Relaxed structures: In2AlAs3

One point defect at a time was put into In2AlAs3: As-on-Al antisite; As vacancy (next to 4 In); In vacancy. The perfect cell has 30 atoms. Its lattice was held, and the atoms relaxed.

A neutral As-on-Al antisite in In2AlAs3 (I-4m2), 30-atom cell, relaxed in r2SCAN (VASP):
{"group": "I-4", "cell": {"a": 9.42, "c": 17.889}, "sites": [["Al", "8g", 0.0942, 0.2991, 0.9998], ["As", "2b", 0, 0, 0.5], ["As", "2c", 0, 0.5, 0.25], ["As", "4f", 0, 0.5, 0.5743], ["As", "8g", 0.0989, 0.8006, 0.7496], ["As", "8g", 0.1029, 0.8023, 0.074], ["As", "8g", 0.105, 0.7881, 0.4224], ["In", "4e", 0, 0, 0.1626], ["In", "8g", 0.1004, 0.3017, 0.6632], ["In", "8g", 0.1028, 0.3016, 0.3367]]}

A neutral As-on-Al antisite in In2AlAs3 (I-4m2), 30-atom cell, relaxed in PBEsol (GPAW):
{"group": "I-4", "cell": {"a": 9.402, "c": 17.791}, "sites": [["Al", "8g", 0.095, 0.7992, 0.7497], ["As", "2a", 0, 0, 0], ["As", "2c", 0, 0.5, 0.25], ["As", "4e", 0, 0, 0.3249], ["As", "8g", 0.0994, 0.3004, 0.4999], ["As", "8g", 0.1022, 0.3019, 0.8246], ["As", "8g", 0.1041, 0.29, 0.1723], ["In", "4f", 0, 0.5, 0.5873], ["In", "8g", 0.0998, 0.8014, 0.4134], ["In", "8g", 0.1028, 0.8014, 0.0865]]}

A neutral As vacancy (next to 4 In) in In2AlAs3 (I-4m2), 30-atom cell, spin-polarized, relaxed in r2SCAN (VASP):
{"group": "I-4", "cell": {"a": 9.42, "c": 17.889}, "sites": [["Al", "2c", 0, 0.5, 0.25], ["Al", "8g", 0.1043, 0.7972, 0.7474], ["As", "4e", 0, 0, 0.326], ["As", "8g", 0.0929, 0.2994, 0.8256], ["As", "8g", 0.0996, 0.2985, 0.1757], ["As", "8g", 0.1246, 0.306, 0.4965], ["In", "4f", 0, 0.5, 0.5833], ["In", "8g", 0.0798, 0.8423, 0.0866], ["In", "8g", 0.0927, 0.7945, 0.4144]]}

A neutral As vacancy (next to 4 In) in In2AlAs3 (I-4m2), 30-atom cell, spin-polarized, relaxed in PBEsol (GPAW):
{"group": "I-4", "cell": {"a": 9.402, "c": 17.791}, "sites": [["Al", "2c", 0, 0.5, 0.25], ["Al", "8g", 0.1048, 0.7972, 0.7474], ["As", "4e", 0, 0, 0.3265], ["As", "8g", 0.0925, 0.299, 0.8266], ["As", "8g", 0.0988, 0.2981, 0.1747], ["As", "8g", 0.1257, 0.3061, 0.4962], ["In", "4f", 0, 0.5, 0.5828], ["In", "8g", 0.0787, 0.8451, 0.0853], ["In", "8g", 0.0925, 0.7943, 0.4147]]}
